Computed properties of KRbWCl6 (F-43m)

KRbWCl6 was modelled from Rb2WCl6 (Fm-3m) by replacing 50% of the Rb by K in an ordered pattern.

r2SCAN: meta-GGA DFT (VASP), gave the structure
PBEsol: plane-wave DFT (VASP), relaxed for itself
PBEsol+SOC: all-electron DFT (Elk), at the r2SCAN geometry
PET-MAD-S 1.6: machine-learned potential, relaxed for itself

Computing times, on virtual CPUs of a shared Intel Xeon server
Method | k-points | One run
r2SCAN (VASP) | 6×6×6 | not given
r2SCAN (GPAW) | 6×6×6 | 2.5 min on 4 CPUs
PBEsol (VASP) | 6×6×6 | not given
PBEsol+SOC (Elk) | 6×6×6 | not given
MS2 (GPAW) | 6×6×6 | 2.3 min on 4 CPUs
PET-MAD-S 1.6 | n/a | under 1 s on 1 CPU
One run is the wall time to compute the 9-atom cell from scratch, at fixed geometry with those k-points, plus any analysis of its bands, orbitals and charges, which differs between methods.

The density of states is a broadened average over interpolated bands, and can be 20% or more from the value at the Fermi level itself.

Property | Method and value
Formation energy (eV/atom) | r2SCAN gives −1.544, PBEsol gives −1.379, PET-MAD-S 1.6 gives −1.581
Volume per atom (Å³) | r2SCAN gives 26.66, PBEsol gives 25.85, PET-MAD-S 1.6 gives 26.37
Bulk modulus (GPa) | PBEsol gives 16
Density of states within 0.4 eV of E_F (states/eV per atom) | r2SCAN gives 0.82, PBEsol gives 0.79, PBEsol+SOC gives 0.66
Shear modulus (GPa) | PBEsol gives 8
Debye temperature from elasticity (K) | PBEsol gives 165

It has no band gap in r2SCAN, and the states at the Fermi level are mainly W d. LDA in the program Quantum ESPRESSO disagrees on the volume per atom, giving 23.56 Å³.

At 0 K, r2SCAN finds no imaginary vibration at the zone centre, though PET-MAD-S 1.6 finds almost no stiffness against one strain.

The crystal is cubic (F-43m). Its primitive cell in POSCAR format:
KRbWCl6
1.0
0 4.9323 4.9323
4.9323 0 4.9323
4.9323 4.9323 0
Cl K Rb W
6 1 1 1
Direct
0.2405 0.7595 0.7595
0.7595 0.2405 0.7595
0.7595 0.2405 0.2405
0.2405 0.7595 0.2405
0.7595 0.7595 0.2405
0.2405 0.2405 0.7595
0.25 0.25 0.25
0.75 0.75 0.75
0 0 0